Relaxed structures: CaMg4Sn3

The amount of Cd in CaMg4Sn3 was varied, by putting it in place of one Mg atom in cells of 32, 16 and 8 atoms. In each cell the atoms and the lattice relaxed.

CaMg4Sn3 (P4/mmm), relaxed in PBEsol (our DFT code):
{"group": "P4/mmm", "cell": {"a": 4.682, "c": 9.557}, "sites": [["Ca", "1a", 0, 0, 0], ["Mg", "4i", 0, 0.5, 0.3198], ["Sn", "1b", 0, 0, 0.5], ["Sn", "2h", 0.5, 0.5, 0.1461]]}

CaMg4Sn3 (P4/mmm), relaxed in r2SCAN+SOC (our DFT code):
{"group": "P4/mmm", "cell": {"a": 4.728, "c": 9.495}, "sites": [["Ca", "1a", 0, 0, 0], ["Mg", "4i", 0, 0.5, 0.3192], ["Sn", "1b", 0, 0, 0.5], ["Sn", "2h", 0.5, 0.5, 0.1482]]}

CaMg4Sn3 (P4/mmm), relaxed in HSE06 (our DFT code):
{"group": "P4/mmm", "cell": {"a": 4.74, "c": 9.495}, "sites": [["Ca", "1a", 0, 0, 0], ["Mg", "4i", 0, 0.5, 0.319], ["Sn", "1b", 0, 0, 0.5], ["Sn", "2h", 0.5, 0.5, 0.148]]}

CaMg4Sn3 (P4/mmm), relaxed in HSE12s (our DFT code):
{"group": "P4/mmm", "cell": {"a": 4.744, "c": 9.502}, "sites": [["Ca", "1a", 0, 0, 0], ["Mg", "4i", 0, 0.5, 0.319], ["Sn", "1b", 0, 0, 0.5], ["Sn", "2h", 0.5, 0.5, 0.1479]]}

CaMg4Sn3 (P4/mmm), relaxed in LDA (CP2K):
{"group": "P4/mmm", "cell": {"a": 4.664, "c": 9.413}, "sites": [["Ca", "1a", 0, 0, 0], ["Mg", "4i", 0, 0.5, 0.318], ["Sn", "1b", 0, 0, 0.5], ["Sn", "2h", 0.5, 0.5, 0.146]]}

Cd substituting for Mg in CaMg4Sn3 (P4/mmm), 6.25% Cd, relaxed in r2SCAN (our DFT code):
32
Lattice="0 9.4349 0 -9.4657 0 0 4.7328 4.7174 9.5191" pbc="T T T"
Ca -4.733 4.744 0.007
Ca 0 4.734 0.012
Ca -4.733 9.408 0.007
Ca 0 9.418 0.012
Sn -7.018 2.359 1.378
Sn -2.448 2.359 1.378
Sn -7.111 7.076 1.427
Sn -2.355 7.076 1.427
Cd 0 2.359 2.897
Mg -7.109 4.699 3.047
Mg -2.356 4.699 3.047
Mg -4.733 7.076 3.04
Mg -7.109 9.453 3.047
Mg -2.356 9.453 3.047
Mg -4.733 2.359 3.079
Mg 0 7.076 3.064
Sn -4.733 4.713 4.763
Sn 0 4.71 4.764
Sn -4.733 9.439 4.763
Sn 0 9.443 4.764
Mg -2.363 4.708 6.476
Mg 2.363 4.708 6.476
Mg -4.733 7.076 6.477
Mg 0 7.076 6.494
Mg -2.363 9.444 6.476
Mg 2.363 9.444 6.476
Mg -4.733 11.794 6.503
Mg 0 11.794 6.481
Sn -2.372 7.076 8.093
Sn 2.372 7.076 8.093
Sn -2.364 11.794 8.125
Sn 2.364 11.794 8.125

Cd substituting for Mg in CaMg4Sn3 (P4/mmm), 6.25% Cd, relaxed in PBEsol (our DFT code):
32
Lattice="0 9.3275 0 -9.3964 0 0 4.6982 4.6638 9.5564" pbc="T T T"
Ca -4.698 4.695 0.002
Ca 0 4.669 0.02
Ca -4.698 9.296 0.002
Ca 0 9.322 0.02
Sn -6.963 2.332 1.359
Sn -2.433 2.332 1.359
Sn -7.065 6.996 1.425
Sn -2.332 6.996 1.425
Cd 0 2.332 2.89
Mg -4.698 2.332 3.093
Mg -7.057 4.639 3.069
Mg -2.339 4.639 3.069
Mg -4.698 6.996 3.053
Mg 0 6.996 3.096
Mg -7.057 9.352 3.069
Mg -2.339 9.352 3.069
Sn 0 4.627 4.776
Sn -4.698 4.66 4.782
Sn -4.698 9.332 4.782
Sn 0 9.364 4.776
Mg -2.345 4.648 6.49
Mg 2.345 4.648 6.49
Mg -4.698 6.996 6.497
Mg 0 6.996 6.499
Mg -2.345 9.344 6.49
Mg 2.345 9.344 6.49
Mg -4.698 11.659 6.53
Mg 0 11.659 6.534
Sn -2.35 6.996 8.133
Sn 2.35 6.996 8.133
Sn -2.352 11.659 8.185
Sn 2.352 11.659 8.185

Cd substituting for Mg in CaMg4Sn3 (P4/mmm), 6.25% Cd, relaxed in r2SCAN+SOC (our DFT code):
32
Lattice="0 9.4323 0 -9.4625 0 0 4.7312 4.7161 9.5183" pbc="T T T"
Ca -4.731 4.743 0.007
Ca 0 4.732 0.012
Ca -4.731 9.405 0.007
Ca 0 9.417 0.012
Sn -7.015 2.358 1.378
Sn -2.447 2.358 1.378
Sn -7.109 7.074 1.427
Sn -2.354 7.074 1.427
Cd 0 2.358 2.896
Mg -7.107 4.697 3.047
Mg -2.355 4.697 3.047
Mg -4.731 7.074 3.04
Mg -7.107 9.451 3.047
Mg -2.355 9.451 3.047
Mg -4.731 2.358 3.079
Mg 0 7.074 3.064
Sn -4.731 4.712 4.762
Sn 0 4.708 4.764
Sn -4.731 9.436 4.762
Sn 0 9.441 4.764
Mg -2.362 4.706 6.476
Mg 2.362 4.706 6.476
Mg -4.731 7.074 6.476
Mg 0 7.074 6.493
Mg -2.362 9.442 6.476
Mg 2.362 9.442 6.476
Mg -4.731 11.79 6.502
Mg 0 11.79 6.481
Sn -2.371 7.074 8.092
Sn 2.371 7.074 8.092
Sn -2.363 11.79 8.125
Sn 2.363 11.79 8.125

Cd substituting for Mg in CaMg4Sn3 (P4/mmm), 6.25% Cd, relaxed in HSE06 (our DFT code):
32
Lattice="0 9.4605 0 -9.4887 0 0 4.7444 4.7302 9.5147" pbc="T T T"
Ca 0 4.747 0.004
Ca -4.744 4.755 0.009
Ca -4.744 9.436 0.009
Ca 0 9.443 0.004
Sn -7.039 2.365 1.378
Sn -2.45 2.365 1.378
Sn -7.127 7.095 1.424
Sn -2.361 7.095 1.424
Cd 0 2.365 2.904
Mg -7.124 4.714 3.042
Mg -2.365 4.714 3.042
Mg -4.744 7.095 3.035
Mg -7.124 9.477 3.042
Mg -2.365 9.477 3.042
Mg -4.744 2.365 3.072
Mg 0 7.095 3.058
Sn -4.744 4.726 4.762
Sn 0 4.723 4.762
Sn -4.744 9.465 4.762
Sn 0 9.468 4.762
Mg -2.368 4.721 6.477
Mg 2.368 4.721 6.477
Mg -4.744 7.095 6.476
Mg 0 7.095 6.495
Mg -2.368 9.469 6.477
Mg 2.368 9.469 6.477
Mg -4.744 11.826 6.503
Mg 0 11.826 6.483
Sn -2.379 7.095 8.092
Sn 2.379 7.095 8.092
Sn -2.369 11.826 8.123
Sn 2.369 11.826 8.123

Cd substituting for Mg in CaMg4Sn3 (P4/mmm), 6.25% Cd, relaxed in HSE12s (our DFT code):
32
Lattice="0 9.4684 0 -9.501 0 0 4.7505 4.7342 9.5204" pbc="T T T"
Ca -4.75 4.759 0.009
Ca 0 4.751 0.003
Ca -4.75 9.444 0.009
Ca 0 9.452 0.003
Sn -7.05 2.367 1.379
Sn -2.451 2.367 1.379
Sn -7.136 7.101 1.422
Sn -2.365 7.101 1.422
Cd 0 2.367 2.911
Mg -7.132 4.72 3.044
Mg -2.369 4.72 3.044
Mg -4.75 7.101 3.037
Mg -7.132 9.483 3.044
Mg -2.369 9.483 3.044
Mg -4.75 2.367 3.073
Mg 0 7.101 3.057
Sn -4.75 4.73 4.765
Sn 0 4.728 4.764
Sn -4.75 9.472 4.765
Sn 0 9.474 4.764
Mg -2.371 4.726 6.48
Mg 2.371 4.726 6.48
Mg -4.75 7.101 6.481
Mg 0 7.101 6.5
Mg -2.371 9.477 6.48
Mg 2.371 9.477 6.48
Mg -4.751 11.835 6.506
Mg 0 11.835 6.486
Sn -2.382 7.101 8.099
Sn 2.382 7.101 8.099
Sn -2.372 11.835 8.128
Sn 2.372 11.835 8.128

Cd substituting for Mg in CaMg4Sn3 (P4/mmm), 6.25% Cd, relaxed in LDA (CP2K):
32
Lattice="0 9.287 0 -9.3566 0 0 4.6783 4.6435 9.4199" pbc="T T T"
Ca 0 4.643 0.026
Ca -4.678 4.669 0.012
Ca -4.678 9.262 0.012
Ca 0 9.287 0.026
Sn -6.932 2.322 1.33
Sn -2.425 2.322 1.33
Sn -7.035 6.965 1.407
Sn -2.321 6.965 1.407
Cd 0 2.322 2.829
Mg -4.678 2.322 3.034
Mg -7.041 4.613 3.013
Mg -2.316 4.613 3.013
Mg -4.678 6.965 2.989
Mg 0 6.965 3.04
Mg -7.041 9.317 3.013
Mg -2.316 9.317 3.013
Sn -4.678 4.637 4.708
Sn 0 4.609 4.712
Sn -4.678 9.294 4.708
Sn 0 9.321 4.712
Mg -2.334 4.62 6.407
Mg 2.334 4.62 6.407
Mg -4.678 6.965 6.407
Mg 0 6.965 6.431
Mg -2.334 9.311 6.407
Mg 2.334 9.311 6.407
Mg 0 11.609 6.448
Mg -4.678 11.609 6.462
Sn -2.346 6.965 8.01
Sn 2.346 6.965 8.01
Sn -2.337 11.609 8.074
Sn 2.337 11.609 8.074

Cd substituting for Mg in CaMg4Sn3 (P4/mmm), 12.5% Cd, relaxed in r2SCAN (our DFT code):
16
Lattice="-4.7405 4.716 0 -4.7405 -4.716 0 4.7405 0 9.5089" pbc="T T T"
Ca -4.741 -4.69 0.023
Ca -4.741 -0.026 0.023
Sn -2.275 -2.358 1.398
Sn -2.465 2.358 1.398
Cd -4.741 -2.358 2.901
Mg -7.111 0 3.052
Mg -2.37 0 3.052
Mg -4.741 2.358 3.105
Sn -4.741 -0.009 4.761
Sn 0 0.009 4.761
Mg 0 -2.358 6.492
Mg -2.37 0 6.464
Mg 2.37 0 6.464
Mg 0 2.358 6.475
Sn -2.361 -2.358 8.096
Sn -2.379 2.358 8.096

Cd substituting for Mg in CaMg4Sn3 (P4/mmm), 12.5% Cd, relaxed in PBEsol (our DFT code):
16
Lattice="-4.6962 4.6671 0 -4.6962 -4.6671 0 4.6962 0 9.5501" pbc="T T T"
Ca -4.696 -4.633 0.025
Ca -4.696 -0.034 0.025
Sn -2.249 -2.334 1.389
Sn -2.448 2.334 1.389
Cd -4.696 -2.334 2.901
Mg -7.044 0 3.067
Mg -2.348 0 3.067
Mg -4.696 2.334 3.137
Sn -4.696 -0.031 4.775
Sn 0 0.031 4.775
Mg 0 -2.334 6.504
Mg -2.348 0 6.487
Mg 2.348 0 6.487
Mg 0 2.334 6.523
Sn -2.333 -2.334 8.151
Sn -2.363 2.334 8.151

Cd substituting for Mg in CaMg4Sn3 (P4/mmm), 12.5% Cd, relaxed in r2SCAN+SOC (our DFT code):
16
Lattice="-4.7386 4.7143 0 -4.7386 -4.7143 0 4.7386 0 9.5099" pbc="T T T"
Ca -4.739 -4.688 0.024
Ca -4.739 -0.026 0.024
Sn -2.275 -2.357 1.398
Sn -2.464 2.357 1.398
Cd -4.739 -2.357 2.901
Mg -7.108 0 3.053
Mg -2.369 0 3.053
Mg -4.739 2.357 3.105
Sn -4.739 -0.008 4.762
Sn 0 0.008 4.762
Mg 0 -2.357 6.494
Mg -2.369 0 6.465
Mg 2.369 0 6.465
Mg 0 2.357 6.474
Sn -2.361 -2.357 8.097
Sn -2.377 2.357 8.097

Cd substituting for Mg in CaMg4Sn3 (P4/mmm), 12.5% Cd, relaxed in HSE06 (our DFT code):
16
Lattice="-4.7504 4.7294 0 -4.7504 -4.7294 0 4.7504 0 9.5109" pbc="T T T"
Ca -4.75 -4.708 0.016
Ca -4.75 -0.022 0.016
Sn -2.283 -2.365 1.397
Sn -2.468 2.365 1.397
Cd -4.75 -2.365 2.912
Mg -7.126 0 3.048
Mg -2.375 0 3.048
Mg -4.75 2.365 3.102
Sn -4.75 -0.008 4.763
Sn 0 0.008 4.763
Mg 0 -2.365 6.495
Mg -2.375 0 6.469
Mg 2.375 0 6.469
Mg 0 2.365 6.48
Sn -2.365 -2.365 8.101
Sn -2.385 2.365 8.101

Cd substituting for Mg in CaMg4Sn3 (P4/mmm), 12.5% Cd, relaxed in HSE12s (our DFT code):
16
Lattice="-4.7551 4.7342 0 -4.7551 -4.7342 0 4.7551 0 9.5197" pbc="T T T"
Ca -4.755 -4.715 0.013
Ca -4.755 -0.019 0.013
Sn -2.289 -2.367 1.397
Sn -2.466 2.367 1.397
Cd -4.755 -2.367 2.919
Mg -7.133 0 3.051
Mg -2.378 0 3.051
Mg -4.755 2.367 3.102
Sn -4.755 -0.007 4.768
Sn 0 0.007 4.768
Mg 0 -2.367 6.502
Mg -2.378 0 6.475
Mg 2.378 0 6.475
Mg 0 2.367 6.485
Sn -2.369 -2.367 8.11
Sn -2.386 2.367 8.11

Cd substituting for Mg in CaMg4Sn3 (P4/mmm), 12.5% Cd, relaxed in LDA (CP2K):
16
Lattice="-4.6727 4.6423 0 -4.6727 -4.6423 0 4.6727 0 9.4267" pbc="T T T"
Ca -4.673 -4.608 0.042
Ca -4.673 -0.034 0.042
Sn -2.239 -2.321 1.364
Sn -2.434 2.321 1.364
Cd -4.673 -2.321 2.857
Mg -7.009 0 3.014
Mg -2.336 0 3.014
Mg -4.673 2.321 3.082
Sn -4.673 -0.021 4.711
Sn 0 0.021 4.711
Mg 0 -2.321 6.444
Mg -2.336 0 6.412
Mg 2.336 0 6.412
Mg 0 2.321 6.429
Sn -2.329 -2.321 8.044
Sn -2.343 2.321 8.044

Cd substituting for Mg in CaMg4Sn3 (P4/mmm), 25% Cd, relaxed in r2SCAN (our DFT code):
8
Lattice="4.7598 0 0 0 4.6944 0 0 0 9.5419" pbc="T T T"
Ca 0 0 0.054
Sn 2.38 2.347 1.385
Cd 0 2.347 2.989
Mg 2.38 0 3.078
Sn 0 0 4.781
Mg 2.38 0 6.47
Mg 0 2.347 6.522
Sn 2.38 2.347 8.117

Cd substituting for Mg in CaMg4Sn3 (P4/mmm), 25% Cd, relaxed in PBEsol (our DFT code):
8
Lattice="4.7114 0 0 0 4.6289 0 0 0 9.6053" pbc="T T T"
Ca 0 0 0.052
Sn 2.356 2.314 1.384
Cd 0 2.314 3.011
Mg 2.356 0 3.103
Sn 0 0 4.801
Mg 2.356 0 6.504
Mg 0 2.314 6.57
Sn 2.356 2.314 8.193

Cd substituting for Mg in CaMg4Sn3 (P4/mmm), 25% Cd, relaxed in r2SCAN+SOC (our DFT code):
8
Lattice="4.7575 0 0 0 4.6926 0 0 0 9.5438" pbc="T T T"
Ca 0 0 0.055
Sn 2.379 2.346 1.385
Cd 0 2.346 2.99
Mg 2.379 0 3.079
Sn 0 0 4.782
Mg 2.379 0 6.471
Mg 0 2.346 6.523
Sn 2.379 2.346 8.118

Cd substituting for Mg in CaMg4Sn3 (P4/mmm), 25% Cd, relaxed in HSE06 (our DFT code):
8
Lattice="4.7767 0 0 0 4.7173 0 0 0 9.5196" pbc="T T T"
Ca 0 0 0.045
Sn 2.388 2.359 1.384
Cd 0 2.359 2.988
Mg 2.388 0 3.065
Sn 0 0 4.771
Mg 2.388 0 6.459
Mg 0 2.359 6.508
Sn 2.388 2.359 8.099

Cd substituting for Mg in CaMg4Sn3 (P4/mmm), 25% Cd, relaxed in HSE12s (our DFT code):
8
Lattice="4.7844 0 0 0 4.7183 0 0 0 9.5325" pbc="T T T"
Ca 0 0 0.038
Sn 2.392 2.359 1.385
Cd 0 2.359 2.99
Mg 2.392 0 3.071
Sn 0 0 4.779
Mg 2.392 0 6.466
Mg 0 2.359 6.521
Sn 2.392 2.359 8.112

Cd substituting for Mg in CaMg4Sn3 (P4/mmm), 25% Cd, relaxed in LDA (CP2K):
8
Lattice="4.6868 0 0 0 4.6127 0 0 0 9.4625" pbc="T T T"
Ca 0 0 0.077
Sn 2.343 2.306 1.354
Mg 2.343 0 3.046
Cd 0 2.306 2.954
Sn 0 0 4.726
Mg 2.343 0 6.429
Mg 0 2.306 6.467
Sn 2.343 2.306 8.066
